Relaxed structures: NbP2

Biaxial strain was applied to NbP2 in the (001) plane. Positive strain is tensile. The atoms and the rest of the lattice relaxed, so that the only stress is the imposed one.

NbP2 (C2/m), relaxed in N12 (VASP):
{"group": "C2/m", "cell": {"a": 8.731, "b": 3.182, "c": 7.417, "beta": 118.78}, "sites": [["Nb", "4i", 0.1593, 0, 0.2005], ["P", "4i", 0.0989, 0.5, 0.8987], ["P", "4i", 0.1337, 0, 0.5252]]}

NbP2 (C2/m), relaxed in optB88-vdW (VASP):
{"group": "C2/m", "cell": {"a": 8.965, "b": 3.314, "c": 7.589, "beta": 119.14}, "sites": [["Nb", "4i", 0.1604, 0, 0.2007], ["P", "4i", 0.0953, 0.5, 0.898], ["P", "4i", 0.1327, 0, 0.5264]]}

NbP2 (C2/m), relaxed in r2SCAN+D3(BJ)-ATM (our DFT code):
{"group": "C2/m", "cell": {"a": 8.844, "b": 3.279, "c": 7.53, "beta": 119.03}, "sites": [["Nb", "4i", 0.1598, 0, 0.2007], ["P", "4i", 0.0969, 0.5, 0.9006], ["P", "4i", 0.1332, 0, 0.5262]]}

NbP2 (C2/m), relaxed in HSE03 (our DFT code):
{"group": "C2/m", "cell": {"a": 8.834, "b": 3.262, "c": 7.51, "beta": 119.04}, "sites": [["Nb", "4i", 0.1595, 0, 0.2003], ["P", "4i", 0.0968, 0.5, 0.8994], ["P", "4i", 0.1335, 0, 0.5259]]}

NbP2 (C2/m), relaxed in WC (SIESTA):
{"group": "C2/m", "cell": {"a": 8.858, "b": 3.258, "c": 7.518, "beta": 118.95}, "sites": [["Nb", "4i", 0.1594, 0, 0.1998], ["P", "4i", 0.0965, 0.5, 0.8977], ["P", "4i", 0.1349, 0, 0.5261]]}

NbP2 (C2/m), +1% biaxial strain in the (001) plane, relaxed in r2SCAN (our DFT code):
{"group": "C2/m", "cell": {"a": 8.96, "b": 3.327, "c": 7.537, "beta": 119.49}, "sites": [["Nb", "4i", 0.1606, 0, 0.2007], ["P", "4i", 0.095, 0.5, 0.8996], ["P", "4i", 0.1325, 0, 0.5265]]}

NbP2 (C2/m), +1% biaxial strain in the (001) plane, relaxed in PBEsol (our DFT code):
{"group": "C2/m", "cell": {"a": 8.906, "b": 3.274, "c": 7.474, "beta": 119.4}, "sites": [["Nb", "4i", 0.16, 0, 0.2], ["P", "4i", 0.0955, 0.5, 0.8969], ["P", "4i", 0.1336, 0, 0.5259]]}

NbP2 (C2/m), +1% biaxial strain in the (001) plane, relaxed in N12 (VASP):
{"group": "C2/m", "cell": {"a": 8.817, "b": 3.214, "c": 7.394, "beta": 119.2}, "sites": [["Nb", "4i", 0.1601, 0, 0.2005], ["P", "4i", 0.0968, 0.5, 0.8966], ["P", "4i", 0.1329, 0, 0.5253]]}

NbP2 (C2/m), +1% biaxial strain in the (001) plane, relaxed in optB88-vdW (VASP):
{"group": "C2/m", "cell": {"a": 9.056, "b": 3.347, "c": 7.571, "beta": 119.59}, "sites": [["Nb", "4i", 0.161, 0, 0.2007], ["P", "4i", 0.0939, 0.5, 0.8967], ["P", "4i", 0.1321, 0, 0.5266]]}

NbP2 (C2/m), +1% biaxial strain in the (001) plane, relaxed in r2SCAN+D3(BJ)-ATM (our DFT code):
{"group": "C2/m", "cell": {"a": 8.933, "b": 3.311, "c": 7.509, "beta": 119.47}, "sites": [["Nb", "4i", 0.1606, 0, 0.2007], ["P", "4i", 0.0951, 0.5, 0.8989], ["P", "4i", 0.1324, 0, 0.5264]]}

NbP2 (C2/m), +1% biaxial strain in the (001) plane, relaxed in WC (SIESTA):
{"group": "C2/m", "cell": {"a": 8.946, "b": 3.291, "c": 7.497, "beta": 119.4}, "sites": [["Nb", "4i", 0.1601, 0, 0.1998], ["P", "4i", 0.0948, 0.5, 0.8959], ["P", "4i", 0.1342, 0, 0.5261]]}

NbP2 (C2/m), +2% biaxial strain in the (001) plane, relaxed in r2SCAN (our DFT code):
{"group": "C2/m", "cell": {"a": 9.049, "b": 3.36, "c": 7.508, "beta": 119.9}, "sites": [["Nb", "4i", 0.1616, 0, 0.2009], ["P", "4i", 0.0926, 0.5, 0.8975], ["P", "4i", 0.1316, 0, 0.5268]]}

NbP2 (C2/m), +2% biaxial strain in the (001) plane, relaxed in PBEsol (our DFT code):
{"group": "C2/m", "cell": {"a": 8.994, "b": 3.306, "c": 7.43, "beta": 119.79}, "sites": [["Nb", "4i", 0.1613, 0, 0.2], ["P", "4i", 0.0922, 0.5, 0.8938], ["P", "4i", 0.1327, 0, 0.5263]]}

NbP2 (C2/m), +2% biaxial strain in the (001) plane, relaxed in N12 (VASP):
{"group": "C2/m", "cell": {"a": 8.905, "b": 3.246, "c": 7.366, "beta": 119.61}, "sites": [["Nb", "4i", 0.1611, 0, 0.2004], ["P", "4i", 0.0944, 0.5, 0.8943], ["P", "4i", 0.132, 0, 0.5254]]}

NbP2 (C2/m), +2% biaxial strain in the (001) plane, relaxed in optB88-vdW (VASP):
{"group": "C2/m", "cell": {"a": 9.146, "b": 3.38, "c": 7.535, "beta": 119.98}, "sites": [["Nb", "4i", 0.1622, 0, 0.201], ["P", "4i", 0.0913, 0.5, 0.8945], ["P", "4i", 0.1314, 0, 0.5273]]}

NbP2 (C2/m), +2% biaxial strain in the (001) plane, relaxed in r2SCAN+D3(BJ)-ATM (our DFT code):
{"group": "C2/m", "cell": {"a": 9.021, "b": 3.344, "c": 7.466, "beta": 119.85}, "sites": [["Nb", "4i", 0.1619, 0, 0.2009], ["P", "4i", 0.0919, 0.5, 0.8961], ["P", "4i", 0.1316, 0, 0.5269]]}

NbP2 (C2/m), +2% biaxial strain in the (001) plane, relaxed in HSE03 (our DFT code):
{"group": "C2/m", "cell": {"a": 9.012, "b": 3.327, "c": 7.465, "beta": 119.9}, "sites": [["Nb", "4i", 0.1613, 0, 0.2005], ["P", "4i", 0.0928, 0.5, 0.8957], ["P", "4i", 0.132, 0, 0.5262]]}

NbP2 (C2/m), +2% biaxial strain in the (001) plane, relaxed in HSE06 (VASP):
{"group": "C2/m", "cell": {"a": 8.991, "b": 3.318, "c": 7.448, "beta": 119.89}, "sites": [["Nb", "4i", 0.1614, 0, 0.2006], ["P", "4i", 0.0927, 0.5, 0.8956], ["P", "4i", 0.1318, 0, 0.5262]]}

NbP2 (C2/m), +2% biaxial strain in the (001) plane, relaxed in WC (SIESTA):
{"group": "C2/m", "cell": {"a": 9.035, "b": 3.323, "c": 7.452, "beta": 119.78}, "sites": [["Nb", "4i", 0.1616, 0, 0.1999], ["P", "4i", 0.0915, 0.5, 0.8928], ["P", "4i", 0.1333, 0, 0.5267]]}

NbP2 (C2/m), +3% biaxial strain in the (001) plane, relaxed in r2SCAN (our DFT code):
{"group": "C2/m", "cell": {"a": 9.137, "b": 3.393, "c": 7.48, "beta": 120.29}, "sites": [["Nb", "4i", 0.1625, 0, 0.2011], ["P", "4i", 0.0906, 0.5, 0.8959], ["P", "4i", 0.131, 0, 0.5273]]}

NbP2 (C2/m), +3% biaxial strain in the (001) plane, relaxed in PBEsol (our DFT code):
{"group": "C2/m", "cell": {"a": 9.082, "b": 3.339, "c": 7.404, "beta": 120.21}, "sites": [["Nb", "4i", 0.1623, 0, 0.2003], ["P", "4i", 0.0901, 0.5, 0.892], ["P", "4i", 0.1319, 0, 0.5266]]}

NbP2 (C2/m), +3% biaxial strain in the (001) plane, relaxed in N12 (VASP):
{"group": "C2/m", "cell": {"a": 8.992, "b": 3.278, "c": 7.321, "beta": 119.97}, "sites": [["Nb", "4i", 0.1626, 0, 0.2005], ["P", "4i", 0.0905, 0.5, 0.891], ["P", "4i", 0.1311, 0, 0.5259]]}

NbP2 (C2/m), +3% biaxial strain in the (001) plane, relaxed in optB88-vdW (VASP):
{"group": "C2/m", "cell": {"a": 9.235, "b": 3.413, "c": 7.52, "beta": 120.42}, "sites": [["Nb", "4i", 0.1627, 0, 0.2012], ["P", "4i", 0.0901, 0.5, 0.8937], ["P", "4i", 0.1308, 0, 0.5275]]}

NbP2 (C2/m), +3% biaxial strain in the (001) plane, relaxed in r2SCAN+D3(BJ)-ATM (our DFT code):
{"group": "C2/m", "cell": {"a": 9.11, "b": 3.376, "c": 7.449, "beta": 120.27}, "sites": [["Nb", "4i", 0.1626, 0, 0.2011], ["P", "4i", 0.0905, 0.5, 0.895], ["P", "4i", 0.1309, 0, 0.5272]]}

NbP2 (C2/m), +3% biaxial strain in the (001) plane, relaxed in HSE03 (our DFT code):
{"group": "C2/m", "cell": {"a": 9.101, "b": 3.359, "c": 7.44, "beta": 120.32}, "sites": [["Nb", "4i", 0.1621, 0, 0.2007], ["P", "4i", 0.091, 0.5, 0.8943], ["P", "4i", 0.1312, 0, 0.5265]]}

NbP2 (C2/m), +3% biaxial strain in the (001) plane, relaxed in HSE06 (VASP):
{"group": "C2/m", "cell": {"a": 9.079, "b": 3.35, "c": 7.425, "beta": 120.32}, "sites": [["Nb", "4i", 0.1621, 0, 0.2007], ["P", "4i", 0.091, 0.5, 0.8943], ["P", "4i", 0.1311, 0, 0.5265]]}

NbP2 (C2/m), +3% biaxial strain in the (001) plane, relaxed in WC (SIESTA):
{"group": "C2/m", "cell": {"a": 9.123, "b": 3.356, "c": 7.433, "beta": 120.21}, "sites": [["Nb", "4i", 0.1623, 0, 0.2], ["P", "4i", 0.0898, 0.5, 0.8914], ["P", "4i", 0.1327, 0, 0.5269]]}

NbP2 (C2/m), +3% biaxial strain in the (001) plane, other dimensions held, relaxed in r2SCAN (our DFT code):
{"group": "C2/m", "cell": {"a": 9.137, "b": 3.393, "c": 7.611, "beta": 119.76}, "sites": [["Nb", "4i", 0.1611, 0, 0.201], ["P", "4i", 0.0933, 0.5, 0.9003], ["P", "4i", 0.1319, 0, 0.5271]]}

NbP2 (C2/m), +3% biaxial strain in the (001) plane, other dimensions held, relaxed in PBEsol (our DFT code):
{"group": "C2/m", "cell": {"a": 9.082, "b": 3.339, "c": 7.548, "beta": 119.67}, "sites": [["Nb", "4i", 0.1605, 0, 0.2002], ["P", "4i", 0.0938, 0.5, 0.8977], ["P", "4i", 0.1332, 0, 0.5266]]}

NbP2 (C2/m), +3% biaxial strain in the (001) plane, other dimensions held, relaxed in N12 (VASP):
{"group": "C2/m", "cell": {"a": 8.992, "b": 3.278, "c": 7.47, "beta": 119.49}, "sites": [["Nb", "4i", 0.1606, 0, 0.2006], ["P", "4i", 0.0953, 0.5, 0.8976], ["P", "4i", 0.1325, 0, 0.5257]]}

NbP2 (C2/m), +3% biaxial strain in the (001) plane, other dimensions held, relaxed in optB88-vdW (VASP):
{"group": "C2/m", "cell": {"a": 9.235, "b": 3.413, "c": 7.643, "beta": 119.86}, "sites": [["Nb", "4i", 0.1618, 0, 0.2011], ["P", "4i", 0.0918, 0.5, 0.8973], ["P", "4i", 0.1318, 0, 0.5275]]}

NbP2 (C2/m), +3% biaxial strain in the (001) plane, other dimensions held, relaxed in r2SCAN+D3(BJ)-ATM (our DFT code):
{"group": "C2/m", "cell": {"a": 9.11, "b": 3.376, "c": 7.585, "beta": 119.76}, "sites": [["Nb", "4i", 0.1612, 0, 0.2009], ["P", "4i", 0.0934, 0.5, 0.8997], ["P", "4i", 0.1318, 0, 0.5269]]}

NbP2 (C2/m), +3% biaxial strain in the (001) plane, other dimensions held, relaxed in HSE03 (our DFT code):
{"group": "C2/m", "cell": {"a": 9.101, "b": 3.359, "c": 7.565, "beta": 119.77}, "sites": [["Nb", "4i", 0.1608, 0, 0.2006], ["P", "4i", 0.0937, 0.5, 0.8987], ["P", "4i", 0.1323, 0, 0.5265]]}

NbP2 (C2/m), +3% biaxial strain in the (001) plane, other dimensions held, relaxed in HSE06 (VASP):
{"group": "C2/m", "cell": {"a": 9.079, "b": 3.35, "c": 7.551, "beta": 119.78}, "sites": [["Nb", "4i", 0.1601, 0, 0.2006], ["P", "4i", 0.0963, 0.5, 0.9007], ["P", "4i", 0.1319, 0, 0.5269]]}

NbP2 (C2/m), +3% biaxial strain in the (001) plane, other dimensions held, relaxed in WC (SIESTA):
{"group": "C2/m", "cell": {"a": 9.123, "b": 3.356, "c": 7.572, "beta": 119.69}, "sites": [["Nb", "4i", 0.1606, 0, 0.2], ["P", "4i", 0.0933, 0.5, 0.8968], ["P", "4i", 0.1339, 0, 0.5268]]}
